BaSr3Mg4 (Im-3m)

BaSr3Mg4 was built from BaMg (Pmma) by replacing 75% of the Ba by Sr in an ordered pattern.

Method
PBEsol: plane-wave DFT, gave the structure
HSE06: hybrid DFT, relaxed for itself
PET-OMAD-S: machine-learned potential, relaxed for itself
r2SCAN: meta-GGA DFT, relaxed for itself

Computing times, on virtual CPUs of a shared AMD EPYC server
Method | k-points | One run
PBEsol | 6×6×6 | 16 s on 1 CPU
r2SCAN | 6×6×6 | 23 s on 1 CPU
HSE06 | 5×5×5 | 39 s on 6 CPUs
HSEsol | 5×5×5 | 48 s on 4 CPUs
PET-OMAD-S | n/a | under 1 s on 1 CPU
One run is the wall time to compute the 8-atom cell from scratch, at fixed geometry with those k-points, plus any analysis of its bands, orbitals and charges, which differs between methods.

HSE06 tends to make a metal's bands too wide and its moments too large, so a GGA is often nearer to measurement. The density of states is a broadened average over interpolated bands, and can be 20% or more from the value at the Fermi level itself.

Structure
The crystal is cubic (Im-3m). Its primitive cell in POSCAR format:
BaSr3Mg4
1.0
-5.8932 4.1671 0
5.8932 4.1671 0
0 -4.1671 -5.8932
Mg Sr Ba
4 3 1
Direct
0.5 0.25 0.25
0 0.75 0.25
0 0.25 0.75
0.5 0.75 0.75
0.5 0.25 0.75
0 0.75 0.75
0.5 0.75 0.25
0 0.25 0.25

Properties
Property | Method and value
Formation energy (eV/atom) | PBEsol gives −0.059, HSE06 gives −0.047, PET-OMAD-S gives −0.050, r2SCAN gives −0.041
Volume per atom (Å³) | PBEsol gives 36.18, HSE06 gives 38.57, PET-OMAD-S gives 36.10, r2SCAN gives 38.11
Bulk modulus (GPa) | PBEsol gives 20, HSE06 gives 19, PET-OMAD-S gives 19, r2SCAN gives 20
Density of states within 0.4 eV of E_F (states/eV per atom) | PBEsol gives 0.90, HSE06 gives 0.81, r2SCAN gives 0.88
Shear modulus (GPa) | PBEsol gives 11, HSE06 gives 14, PET-OMAD-S gives 11, r2SCAN gives 12
Debye temperature from elasticity (K) | PBEsol gives 199, HSE06 gives 220, PET-OMAD-S gives 197, r2SCAN gives 204

It has no band gap in PBEsol. It has none in HSE06 or HSEsol either.

Stability
At 0 K, PBEsol finds no imaginary vibration at the zone centre. Its PBEsol energy of mixing from BaMg and SrMg in the Pmma structure is +4 meV/atom.